Relaxed structures: MgZrTiO5

Shear strain was applied to MgZrTiO5 between [100] and [010]. The strain is the decrease of the right angle between them, in hundredths of a radian. Indices refer to the conventional cell of the ordered crystal (Amm2). Only the atoms relaxed in the strained cells.

MgZrTiO5 (Amm2), relaxed in SCAN (VASP):
{"group": "Amm2", "cell": {"a": 10.207, "b": 3.864, "c": 10.049}, "sites": [["Mg", "2a", 0, 0, 0.805], ["Mg", "2b", 0.5, 0, 0.187], ["O", "2a", 0, 0, 0.2236], ["O", "2b", 0.5, 0, 0.7731], ["O", "4c", 0.1289, 0, 0.9609], ["O", "4c", 0.1764, 0, 0.6865], ["O", "4c", 0.3078, 0, 0.304], ["O", "4c", 0.3562, 0, 0.0558], ["Ti", "4c", 0.1771, 0, 0.1345], ["Zr", "4c", 0.3127, 0, 0.8638]]}

MgZrTiO5 (Amm2), +1.5% shear strain between [100] and [010], relaxed in r2SCAN (VASP):
{"group": "C2", "cell": {"a": 3.871, "b": 10.057, "c": 10.226, "beta": 90.86}, "sites": [["Mg", "2a", 0, 0.195, 0], ["Mg", "2b", 0, 0.8131, 0.5], ["O", "2a", 0, 0.7761, 0], ["O", "2b", 0, 0.2267, 0.5], ["O", "4c", 0.0001, 0.3136, 0.1763], ["O", "4c", 0.0003, 0.6957, 0.6924], ["O", "4c", 0.0061, 0.0389, 0.8712], ["O", "4c", 0.0063, 0.9442, 0.3558], ["Ti", "4c", 0.0013, 0.8658, 0.8233], ["Zr", "4c", 0, 0.1363, 0.3127]]}

MgZrTiO5 (Amm2), +1.5% shear strain between [100] and [010], relaxed in PBEsol (VASP):
{"group": "C2", "cell": {"a": 3.862, "b": 10.039, "c": 10.206, "beta": 90.86}, "sites": [["Mg", "2a", 0, 0.1961, 0], ["Mg", "2b", 0, 0.812, 0.5], ["O", "2a", 0, 0.7777, 0], ["O", "2b", 0, 0.2252, 0.5], ["O", "4c", 0.0001, 0.3136, 0.1771], ["O", "4c", 0.0003, 0.6957, 0.6924], ["O", "4c", 0.0068, 0.0387, 0.8714], ["O", "4c", 0.0069, 0.9442, 0.3555], ["Ti", "4c", 0.0018, 0.866, 0.8227], ["Zr", "4c", 0, 0.1363, 0.3121]]}

MgZrTiO5 (Amm2), +1.5% shear strain between [100] and [010], relaxed in SCAN (VASP):
{"group": "C2", "cell": {"a": 3.863, "b": 10.05, "c": 10.207, "beta": 90.86}, "sites": [["Mg", "2a", 0, 0.1949, 0], ["Mg", "2b", 0, 0.8132, 0.5], ["O", "2a", 0, 0.7762, 0], ["O", "2b", 0, 0.2269, 0.5], ["O", "4c", 0.0001, 0.3135, 0.8237], ["O", "4c", 0.0006, 0.696, 0.6923], ["O", "4c", 0.0064, 0.9443, 0.3561], ["O", "4c", 0.0067, 0.0391, 0.8711], ["Ti", "4c", 0.0016, 0.8654, 0.8231], ["Zr", "4c", 0.0003, 0.1362, 0.6873]]}

MgZrTiO5 (Amm2), +3% shear strain between [100] and [010], relaxed in r2SCAN (VASP):
{"group": "C2", "cell": {"a": 3.872, "b": 10.057, "c": 10.227, "beta": 91.72}, "sites": [["Mg", "2a", 0, 0.1949, 0], ["Mg", "2b", 0, 0.8132, 0.5], ["O", "2a", 0, 0.7761, 0], ["O", "2b", 0, 0.2267, 0.5], ["O", "4c", 0.0003, 0.3137, 0.1764], ["O", "4c", 0.0005, 0.6956, 0.6925], ["O", "4c", 0.0121, 0.0389, 0.8713], ["O", "4c", 0.0125, 0.9442, 0.3559], ["Ti", "4c", 0.0026, 0.8658, 0.8233], ["Zr", "4c", 0.0001, 0.1363, 0.3126]]}

MgZrTiO5 (Amm2), +3% shear strain between [100] and [010], relaxed in PBEsol (VASP):
{"group": "C2", "cell": {"a": 3.862, "b": 10.039, "c": 10.206, "beta": 91.72}, "sites": [["Mg", "2a", 0, 0.196, 0], ["Mg", "2b", 0, 0.8122, 0.5], ["O", "2a", 0, 0.7778, 0], ["O", "2b", 0, 0.2252, 0.5], ["O", "4c", 0.0002, 0.3137, 0.1772], ["O", "4c", 0.0007, 0.6956, 0.6925], ["O", "4c", 0.0137, 0.9442, 0.3556], ["O", "4c", 0.0137, 0.0387, 0.8714], ["Ti", "4c", 0.0036, 0.866, 0.8228], ["Zr", "4c", 0, 0.1363, 0.3121]]}

MgZrTiO5 (Amm2), +3% shear strain between [100] and [010], relaxed in SCAN (VASP):
{"group": "C2", "cell": {"a": 3.864, "b": 10.05, "c": 10.207, "beta": 91.72}, "sites": [["Mg", "2a", 0, 0.1947, 0], ["Mg", "2b", 0, 0.8134, 0.5], ["O", "2a", 0, 0.7762, 0], ["O", "2b", 0, 0.2269, 0.5], ["O", "4c", 0.0003, 0.3136, 0.1763], ["O", "4c", 0.0006, 0.696, 0.6925], ["O", "4c", 0.012, 0.039, 0.8712], ["O", "4c", 0.013, 0.9443, 0.3562], ["Ti", "4c", 0.0019, 0.8654, 0.8232], ["Zr", "4c", 0, 0.1361, 0.6873]]}

MgZrTiO5 (Amm2), +4.5% shear strain between [100] and [010], relaxed in r2SCAN (VASP):
{"group": "C2", "cell": {"a": 3.872, "b": 10.057, "c": 10.229, "beta": 92.58}, "sites": [["Mg", "2a", 0, 0.1947, 0], ["Mg", "2b", 0, 0.8134, 0.5], ["O", "2a", 0, 0.7762, 0], ["O", "2b", 0, 0.2266, 0.5], ["O", "4c", 0.0005, 0.3138, 0.1764], ["O", "4c", 0.0007, 0.6955, 0.6927], ["O", "4c", 0.0179, 0.0389, 0.8714], ["O", "4c", 0.0186, 0.9442, 0.3559], ["Ti", "4c", 0.0038, 0.8658, 0.8234], ["Zr", "4c", 0.0002, 0.1363, 0.3126]]}

MgZrTiO5 (Amm2), +4.5% shear strain between [100] and [010], relaxed in PBEsol (VASP):
{"group": "C2", "cell": {"a": 3.863, "b": 10.039, "c": 10.208, "beta": 92.58}, "sites": [["Mg", "2a", 0, 0.1958, 0], ["Mg", "2b", 0, 0.8124, 0.5], ["O", "2a", 0, 0.7778, 0], ["O", "2b", 0, 0.2251, 0.5], ["O", "4c", 0.0003, 0.3138, 0.1772], ["O", "4c", 0.001, 0.6955, 0.6927], ["O", "4c", 0.0202, 0.9442, 0.3556], ["O", "4c", 0.0202, 0.0387, 0.8716], ["Ti", "4c", 0.0053, 0.866, 0.8228], ["Zr", "4c", 0, 0.1363, 0.3121]]}

MgZrTiO5 (Amm2), +4.5% shear strain between [100] and [010], relaxed in SCAN (VASP):
{"group": "C2", "cell": {"a": 3.864, "b": 10.05, "c": 10.209, "beta": 92.58}, "sites": [["Mg", "2a", 0, 0.1946, 0], ["Mg", "2b", 0, 0.8135, 0.5], ["O", "2a", 0, 0.7764, 0], ["O", "2b", 0, 0.2267, 0.5], ["O", "4c", 0.0004, 0.3137, 0.1765], ["O", "4c", 0.0009, 0.6958, 0.6927], ["O", "4c", 0.0182, 0.0391, 0.8713], ["O", "4c", 0.0193, 0.9442, 0.3563], ["Ti", "4c", 0.0033, 0.8655, 0.8231], ["Zr", "4c", 0, 0.1361, 0.3127]]}
